Relaxed structures: GdO

In GdO, one Gd atom in 16 was replaced by Zr, La or Er. All runs used one cell of 32 atoms, in which the atoms and the lattice relaxed.

GdO (F-43m), spin-polarized, relaxed in PBEsol:
{"group": "F-43m", "cell": {"a": 5.314}, "sites": [["Gd", "4a", 0, 0, 0], ["O", "4d", 0.25, 0.25, 0.75]]}

Zr substituting for Gd in GdO (F-43m), 1 in 16, spin-polarized, relaxed in PBEsol:
{"group": "I-43m", "cell": {"a": 10.585}, "sites": [["Gd", "6b", 0, 0, 0.5], ["Gd", "24g", 0.002, 0.2509, 0.2509], ["O", "8c", 0.1129, 0.1129, 0.1129], ["O", "24g", 0.1241, 0.1241, 0.6254], ["Zr", "2a", 0, 0, 0]]}

La substituting for Gd in GdO (F-43m), 1 in 16, spin-polarized, relaxed in PBEsol:
{"group": "I-43m", "cell": {"a": 10.662}, "sites": [["Gd", "6b", 0, 0, 0.5], ["Gd", "24g", 0.0002, 0.2513, 0.7487], ["La", "2a", 0, 0, 0], ["O", "8c", 0.1295, 0.1295, 0.1295], ["O", "24g", 0.1247, 0.1247, 0.6257]]}
